Relaxed structures: Cd4S3Se

In Cd4S3Se, one S atom in 12 (site 2 of 2) was replaced by As or Br. All runs used one cell of 32 atoms, in which the atoms and the lattice relaxed.

As substituting for S (site 2 of 2) in Cd4S3Se (R-3m), 1 in 12, relaxed in PBEsol:
{"group": "R-3m", "cell": {"a": 7.711, "c": 38.093}, "sites": [["As", "3a", 0, 0, 0], ["Cd", "6c", 0, 0, 0.1221], ["Cd", "6c", 0, 0, 0.374], ["Cd", "18h", 0.0021, 0.501, 0.1228], ["Cd", "18h", 0.0023, 0.5012, 0.3748], ["S", "6c", 0, 0, 0.2521], ["S", "9e", 0, 0.5, 0], ["S", "18h", 0.0036, 0.5018, 0.2508], ["Se", "3b", 0, 0, 0.5], ["Se", "9d", 0, 0.5, 0.5]]}

Br substituting for S (site 2 of 2) in Cd4S3Se (R-3m), 1 in 12, relaxed in PBEsol:
{"group": "R-3m", "cell": {"a": 7.763, "c": 37.951}, "sites": [["Br", "3a", 0, 0, 0], ["Cd", "6c", 0, 0, 0.1227], ["Cd", "6c", 0, 0, 0.3743], ["Cd", "18h", 0.0039, 0.5019, 0.1235], ["Cd", "18h", 0.0182, 0.5091, 0.3769], ["S", "6c", 0, 0, 0.2491], ["S", "9e", 0, 0.5, 0], ["S", "18h", 0.0017, 0.5008, 0.7477], ["Se", "3b", 0, 0, 0.5], ["Se", "9d", 0, 0.5, 0.5]]}
